Relaxed structures: TiC

In TiC, one Ti atom in 16 was replaced by Ge, As or Re. All runs used one cell of 32 atoms, in which the atoms and the lattice relaxed.

TiC (Fm-3m), relaxed in r2SCAN-L (VASP):
{"group": "Fm-3m", "cell": {"a": 4.331}, "sites": [["C", "4b", 0, 0, 0.5], ["Ti", "4a", 0, 0, 0]]}

Ge substituting for Ti in TiC (Fm-3m), 1 in 16, relaxed in r2SCAN (our DFT code):
{"group": "Im-3m", "cell": {"a": 8.659}, "sites": [["C", "8c", 0.25, 0.25, 0.25], ["C", "12d", 0, 0.25, 0.5], ["C", "12e", 0, 0, 0.2501], ["Ge", "2a", 0, 0, 0], ["Ti", "6b", 0, 0, 0.5], ["Ti", "24h", 0, 0.2502, 0.2502]]}

Ge substituting for Ti in TiC (Fm-3m), 1 in 16, relaxed in PBEsol (our DFT code):
{"group": "Im-3m", "cell": {"a": 8.594}, "sites": [["C", "8c", 0.25, 0.25, 0.25], ["C", "12d", 0, 0.25, 0.5], ["C", "12e", 0, 0, 0.2505], ["Ge", "2a", 0, 0, 0], ["Ti", "6b", 0, 0, 0.5], ["Ti", "24h", 0, 0.2503, 0.2503]]}

Ge substituting for Ti in TiC (Fm-3m), 1 in 16, relaxed in r2SCAN-L (VASP):
{"group": "Im-3m", "cell": {"a": 8.668}, "sites": [["C", "8c", 0.25, 0.25, 0.25], ["C", "12d", 0, 0.25, 0.5], ["C", "12e", 0, 0, 0.2503], ["Ge", "2a", 0, 0, 0], ["Ti", "6b", 0, 0, 0.5], ["Ti", "24h", 0, 0.2503, 0.2503]]}

Ge substituting for Ti in TiC (Fm-3m), 1 in 16, relaxed in r2SCAN+SOC (our DFT code):
{"group": "Im-3m", "cell": {"a": 8.659}, "sites": [["C", "8c", 0.25, 0.25, 0.25], ["C", "12d", 0, 0.25, 0.5], ["C", "12e", 0, 0, 0.2501], ["Ge", "2a", 0, 0, 0], ["Ti", "6b", 0, 0, 0.5], ["Ti", "24h", 0, 0.2502, 0.2502]]}

Ge substituting for Ti in TiC (Fm-3m), 1 in 16, relaxed in HSE06 (our DFT code):
{"group": "Im-3m", "cell": {"a": 8.613}, "sites": [["C", "8c", 0.25, 0.25, 0.25], ["C", "12d", 0, 0.25, 0.5], ["C", "12e", 0, 0, 0.2504], ["Ge", "2a", 0, 0, 0], ["Ti", "6b", 0, 0, 0.5], ["Ti", "24h", 0, 0.2501, 0.2501]]}

As substituting for Ti in TiC (Fm-3m), 1 in 16, relaxed in r2SCAN (our DFT code):
{"group": "Im-3m", "cell": {"a": 8.669}, "sites": [["As", "2a", 0, 0, 0], ["C", "8c", 0.25, 0.25, 0.25], ["C", "12d", 0, 0.25, 0.5], ["C", "12e", 0, 0, 0.2486], ["Ti", "6b", 0, 0, 0.5], ["Ti", "24h", 0, 0.2511, 0.2511]]}

As substituting for Ti in TiC (Fm-3m), 1 in 16, relaxed in PBEsol (our DFT code):
{"group": "Im-3m", "cell": {"a": 8.605}, "sites": [["As", "2a", 0, 0, 0], ["C", "8c", 0.25, 0.25, 0.25], ["C", "12d", 0, 0.25, 0.5], ["C", "12e", 0, 0, 0.2495], ["Ti", "6b", 0, 0, 0.5], ["Ti", "24h", 0, 0.2512, 0.2512]]}

As substituting for Ti in TiC (Fm-3m), 1 in 16, relaxed in r2SCAN-L (VASP):
{"group": "Im-3m", "cell": {"a": 8.681}, "sites": [["As", "2a", 0, 0, 0], ["C", "8c", 0.25, 0.25, 0.25], ["C", "12d", 0, 0.25, 0.5], ["C", "12e", 0, 0, 0.2498], ["Ti", "6b", 0, 0, 0.5], ["Ti", "24h", 0, 0.2512, 0.2512]]}

As substituting for Ti in TiC (Fm-3m), 1 in 16, relaxed in r2SCAN+SOC (our DFT code):
{"group": "Im-3m", "cell": {"a": 8.668}, "sites": [["As", "2a", 0, 0, 0], ["C", "8c", 0.25, 0.25, 0.25], ["C", "12d", 0, 0.25, 0.5], ["C", "12e", 0, 0, 0.2485], ["Ti", "6b", 0, 0, 0.5], ["Ti", "24h", 0, 0.2511, 0.2511]]}

As substituting for Ti in TiC (Fm-3m), 1 in 16, relaxed in HSE06 (our DFT code):
{"group": "Im-3m", "cell": {"a": 8.615}, "sites": [["As", "2a", 0, 0, 0], ["C", "8c", 0.25, 0.25, 0.25], ["C", "12d", 0, 0.25, 0.5], ["C", "12e", 0, 0, 0.2474], ["Ti", "6b", 0, 0, 0.5], ["Ti", "24h", 0, 0.2509, 0.2509]]}

Re substituting for Ti in TiC (Fm-3m), 1 in 16, relaxed in r2SCAN (our DFT code):
{"group": "Im-3m", "cell": {"a": 8.641}, "sites": [["C", "8c", 0.25, 0.25, 0.25], ["C", "12d", 0, 0.25, 0.5], ["C", "12e", 0, 0, 0.2481], ["Re", "2a", 0, 0, 0], ["Ti", "6b", 0, 0, 0.5], ["Ti", "24h", 0, 0.2503, 0.2503]]}

Re substituting for Ti in TiC (Fm-3m), 1 in 16, relaxed in PBEsol (our DFT code):
{"group": "Im-3m", "cell": {"a": 8.575}, "sites": [["C", "8c", 0.25, 0.25, 0.25], ["C", "12d", 0, 0.25, 0.5], ["C", "12e", 0, 0, 0.2485], ["Re", "2a", 0, 0, 0], ["Ti", "6b", 0, 0, 0.5], ["Ti", "24h", 0, 0.2502, 0.2502]]}

Re substituting for Ti in TiC (Fm-3m), 1 in 16, relaxed in r2SCAN-L (VASP):
{"group": "Im-3m", "cell": {"a": 8.651}, "sites": [["C", "8c", 0.25, 0.25, 0.25], ["C", "12d", 0, 0.25, 0.5], ["C", "12e", 0, 0, 0.2489], ["Re", "2a", 0, 0, 0], ["Ti", "6b", 0, 0, 0.5], ["Ti", "24h", 0, 0.2503, 0.2503]]}

Re substituting for Ti in TiC (Fm-3m), 1 in 16, relaxed in r2SCAN+SOC (our DFT code):
{"group": "Im-3m", "cell": {"a": 8.641}, "sites": [["C", "8c", 0.25, 0.25, 0.25], ["C", "12d", 0, 0.25, 0.5], ["C", "12e", 0, 0, 0.2481], ["Re", "2a", 0, 0, 0], ["Ti", "6b", 0, 0, 0.5], ["Ti", "24h", 0, 0.2503, 0.2503]]}

Re substituting for Ti in TiC (Fm-3m), 1 in 16, relaxed in HSE06 (our DFT code):
{"group": "Im-3m", "cell": {"a": 8.594}, "sites": [["C", "8c", 0.25, 0.25, 0.25], ["C", "12d", 0, 0.25, 0.5], ["C", "12e", 0, 0, 0.2483], ["Re", "2a", 0, 0, 0], ["Ti", "6b", 0, 0, 0.5], ["Ti", "24h", 0, 0.2503, 0.2503]]}
